Relaxed structures: Sr6NbO8

One point defect at a time was put into Sr6NbO8: O vacancy (6-fold site); O vacancy (5-fold site). The perfect cell has 30 atoms. Its lattice was held, and the atoms relaxed.

Sr6NbO8 (Fm-3m), relaxed in r2SCAN (our DFT code):
{"group": "Fm-3m", "cell": {"a": 10.107}, "sites": [["Nb", "4a", 0, 0, 0], ["O", "8c", 0.25, 0.25, 0.25], ["O", "24e", 0, 0, 0.2045], ["Sr", "24d", 0, 0.25, 0.25]]}

Sr6NbO8 (Fm-3m), relaxed in PBEsol (our DFT code):
{"group": "Fm-3m", "cell": {"a": 10.026}, "sites": [["Nb", "4a", 0, 0, 0], ["O", "8c", 0.25, 0.25, 0.25], ["O", "24e", 0, 0, 0.2059], ["Sr", "24d", 0, 0.25, 0.25]]}

Sr6NbO8 (started in Fm-3m), relaxed in N12 (VASP):
{"group": "I4/mmm", "cell": {"a": 7.086, "c": 10.021}, "sites": [["Nb", "2a", 0, 0, 0], ["O", "4d", 0, 0.5, 0.25], ["O", "4e", 0, 0, 0.2064], ["O", "8h", 0.2061, 0.2061, 0], ["Sr", "4c", 0, 0.5, 0], ["Sr", "8f", 0.25, 0.25, 0.25]]}

A neutral O vacancy (6-fold site) in Sr6NbO8 (Fm-3m), 30-atom cell, relaxed in r2SCAN (our DFT code):
{"group": "P-4m2", "cell": {"a": 7.147, "c": 10.107}, "sites": [["Nb", "2g", 0, 0.5, 0.2503], ["O", "1a", 0, 0, 0], ["O", "1c", 0.5, 0.5, 0.5], ["O", "1d", 0, 0, 0.5], ["O", "2g", 0, 0.5, 0.0468], ["O", "2g", 0, 0.5, 0.4571], ["O", "8l", 0.2048, 0.2947, 0.2513], ["Sr", "2e", 0, 0, 0.2515], ["Sr", "2f", 0.5, 0.5, 0.2546], ["Sr", "4h", 0.2463, 0.2463, 0], ["Sr", "4i", 0.2496, 0.2496, 0.5]]}

A neutral O vacancy (6-fold site) in Sr6NbO8 (Fm-3m), 30-atom cell, relaxed in PBEsol (our DFT code):
{"group": "P-4m2", "cell": {"a": 7.089, "c": 10.026}, "sites": [["Nb", "2g", 0, 0.5, 0.2503], ["O", "1a", 0, 0, 0], ["O", "1c", 0.5, 0.5, 0.5], ["O", "1d", 0, 0, 0.5], ["O", "2g", 0, 0.5, 0.0463], ["O", "2g", 0, 0.5, 0.4576], ["O", "8l", 0.2056, 0.2941, 0.2512], ["Sr", "2e", 0, 0, 0.2514], ["Sr", "2f", 0.5, 0.5, 0.2544], ["Sr", "4h", 0.2464, 0.2464, 0], ["Sr", "4i", 0.2496, 0.2496, 0.5]]}

A neutral O vacancy (6-fold site) in Sr6NbO8 (Fm-3m), 30-atom cell, relaxed in N12 (VASP):
{"group": "P-4m2", "cell": {"a": 7.086, "c": 10.021}, "sites": [["Nb", "2g", 0, 0.5, 0.2504], ["O", "1a", 0, 0, 0], ["O", "1c", 0.5, 0.5, 0.5], ["O", "1d", 0, 0, 0.5], ["O", "2g", 0, 0.5, 0.0469], ["O", "2g", 0, 0.5, 0.4582], ["O", "8l", 0.2049, 0.2943, 0.2516], ["Sr", "2e", 0, 0, 0.2512], ["Sr", "2f", 0.5, 0.5, 0.254], ["Sr", "4h", 0.2465, 0.2465, 0], ["Sr", "4i", 0.2496, 0.2496, 0.5]]}

A neutral O vacancy (5-fold site) in Sr6NbO8 (Fm-3m), 30-atom cell, relaxed in r2SCAN (our DFT code):
{"group": "P4mm", "cell": {"a": 7.147, "c": 10.107}, "sites": [["Nb", "1a", 0, 0, 0.9927], ["Nb", "1b", 0.5, 0.5, 0.5021], ["O", "1a", 0, 0, 0.7833], ["O", "1b", 0.5, 0.5, 0.2959], ["O", "1b", 0.5, 0.5, 0.7043], ["O", "2c", 0, 0.5, 0.2505], ["O", "2c", 0, 0.5, 0.7495], ["O", "4d", 0.2046, 0.2046, 0.0013], ["O", "4d", 0.2986, 0.2986, 0.5011], ["Sr", "2c", 0, 0.5, 0.0011], ["Sr", "2c", 0, 0.5, 0.5001], ["Sr", "4d", 0.2491, 0.2491, 0.7498], ["Sr", "4d", 0.2524, 0.2524, 0.2511]]}

A neutral O vacancy (5-fold site) in Sr6NbO8 (Fm-3m), 30-atom cell, relaxed in PBEsol (our DFT code):
{"group": "P4mm", "cell": {"a": 7.089, "c": 10.026}, "sites": [["Nb", "1a", 0, 0, 0.9905], ["Nb", "1b", 0.5, 0.5, 0.5017], ["O", "1a", 0, 0, 0.7844], ["O", "1b", 0.5, 0.5, 0.2941], ["O", "1b", 0.5, 0.5, 0.7056], ["O", "2c", 0, 0.5, 0.2503], ["O", "2c", 0, 0.5, 0.7497], ["O", "4d", 0.205, 0.205, 0.0018], ["O", "4d", 0.2968, 0.2968, 0.5008], ["Sr", "2c", 0, 0.5, 0.001], ["Sr", "2c", 0, 0.5, 0.5004], ["Sr", "4d", 0.2498, 0.2498, 0.7496], ["Sr", "4d", 0.2527, 0.2527, 0.2516]]}

A neutral O vacancy (5-fold site) in Sr6NbO8 (Fm-3m), 30-atom cell, relaxed in N12 (VASP):
{"group": "P4mm", "cell": {"a": 7.086, "c": 10.021}, "sites": [["Nb", "1a", 0, 0, 0.9934], ["Nb", "1b", 0.5, 0.5, 0.5024], ["O", "1a", 0, 0, 0.7848], ["O", "1b", 0.5, 0.5, 0.2954], ["O", "1b", 0.5, 0.5, 0.7063], ["O", "2c", 0, 0.5, 0.2501], ["O", "2c", 0, 0.5, 0.7495], ["O", "4d", 0.2052, 0.2052, 0.0003], ["O", "4d", 0.299, 0.299, 0.5017], ["Sr", "2c", 0, 0.5, 0.0009], ["Sr", "2c", 0, 0.5, 0.5], ["Sr", "4d", 0.2485, 0.2485, 0.7489], ["Sr", "4d", 0.2517, 0.2517, 0.2518]]}
